Relaxed structures: InGaSe2

A second layer was laid on a sheet of InGaSe2, in different stackings. The atoms and the in-plane lattice relaxed, and the threefold axis kept the layers from sliding.

A sheet of InGaSe2, two layers, parallel, Se over a hollow, relaxed in PBE+D3(BJ):
8
Lattice="1.9469 -3.3721 0 1.9469 3.3721 0 0 0 26.1691" pbc="T T F"
Se 1.947 -1.124 6.442
Ga 0 0 7.576
In 0 0 10.199
Se 1.947 -1.124 11.559
Se 1.947 1.124 14.611
Ga 1.947 -1.124 15.742
In 1.947 -1.124 18.365
Se 1.947 1.124 19.729
